NaHgBiS4 (I-4)

This crystal was derived from NaHgPS4 (I-4) by replacing P by Bi.

We optimised the atoms and lattice with plane-wave r2SCAN in our DFT code, keeping the symmetry. We then ran the hybrid HSE06 (our DFT code) on the result. For comparison we relaxed it with PBEsol (our DFT code).

Computing times, on virtual CPUs of a shared AMD EPYC server
Method | k-points | One run
r2SCAN (our DFT code) | 5×5×5 | 45 s on 1 CPU
PBEsol (our DFT code) | 5×5×5 | 28 s on 1 CPU
r2SCAN+SOC (our DFT code) | 5×5×5 | 63 s on 1 CPU
mTASK (VASP) | 5×5×5 | not given
DD-RSH-CAM (VASP) | 3×3×3 | not given
HSE06 (our DFT code) | 3×3×3 | 33 s on 1 CPU
One run is the wall time to compute the 7-atom cell from scratch, at fixed geometry with those k-points, plus any analysis of its bands, orbitals and charges, which differs between methods. One run of DD-RSH-CAM (VASP) leaves out the run for its permittivity.

Spin-orbit coupling is left out of the properties listed below, though the crystal holds Bi and Hg. The formation energy's elemental references include the S8 molecule.

The crystal is tetragonal, I-4 (No. 82), with a = 6.577 Å, c = 9.803 Å. Its sites are Na 2a (0, 0, 0); Bi 2d (1/2, 0, 1/4); S 8g (0.280, 0.248, 0.132); Hg 2b (0, 0, 1/2).

At 0 K, r2SCAN finds no imaginary vibration at the zone centre, though the machine-learned potential PET-MAD-S 1.6+D3(BJ) finds almost no stiffness against one strain.

Property | r2SCAN | HSE06 | PBEsol
Band gap (eV) | 1.05 | 1.68 | 0.74
Formation energy (eV/atom) | −0.293 | n/a | −0.193
Volume per atom (Å³) | 30.29 | n/a | 29.51
Bulk modulus (GPa) | n/a | n/a | 13
Harmonic-mean electron mass (m_e) | 0.486 | n/a | 0.372
Harmonic-mean hole mass (m_e) | 0.89 | n/a | 0.82

In r2SCAN the gap is direct; the valence edge is mainly S p; the conduction edge is mainly S p. mTASK in the program VASP disagrees on the harmonic-mean electron mass, giving 1.241 m_e. The hybrid DD-RSH-CAM in the program VASP disagrees on the band gap, giving 2.21 eV. Local-orbital LDA in the program SIESTA has no result, as it relaxes the crystal to another structure.